Relaxed structures: Cu2Bi2PNCl2

In Cu2Bi2PNCl2 at 1.5 GPa, every P atom was replaced by As or Sb. Each began in the structure of Cu2Bi2PNCl2, and the atoms and the lattice relaxed at 1.5 GPa within its symmetry.

Cu2Bi2PNCl2 (R3m), at 1.5 GPa, relaxed in rVV10:
{"group": "R3m", "cell": {"a": 3.511, "c": 45.439}, "sites": [["Bi", "3a", 0, 0, 0.4875], ["Bi", "3a", 0, 0, 0.9803], ["Cl", "3a", 0, 0, 0.2046], ["Cl", "3a", 0, 0, 0.6965], ["Cu", "3a", 0, 0, 0.2564], ["Cu", "3a", 0, 0, 0.7745], ["N", "3a", 0, 0, 0.9306], ["P", "3a", 0, 0, 0.4196]]}

Cu2Bi2AsNCl2 (R3m), at 1.5 GPa, relaxed in rVV10:
{"group": "R3m", "cell": {"a": 3.455, "c": 46.828}, "sites": [["As", "3a", 0, 0, 0.5858], ["Bi", "3a", 0, 0, 0.021], ["Bi", "3a", 0, 0, 0.5106], ["Cl", "3a", 0, 0, 0.302], ["Cl", "3a", 0, 0, 0.7952], ["Cu", "3a", 0, 0, 0.2222], ["Cu", "3a", 0, 0, 0.7439], ["N", "3a", 0, 0, 0.0693]]}

Cu2Bi2SbNCl2 (R3m), at 1.5 GPa, relaxed in rVV10:
{"group": "R3m", "cell": {"a": 3.471, "c": 48.206}, "sites": [["Bi", "3a", 0, 0, 0.4918], ["Bi", "3a", 0, 0, 0.9762], ["Cl", "3a", 0, 0, 0.2057], ["Cl", "3a", 0, 0, 0.6964], ["Cu", "3a", 0, 0, 0.2554], ["Cu", "3a", 0, 0, 0.7829], ["N", "3a", 0, 0, 0.9297], ["Sb", "3a", 0, 0, 0.4119]]}
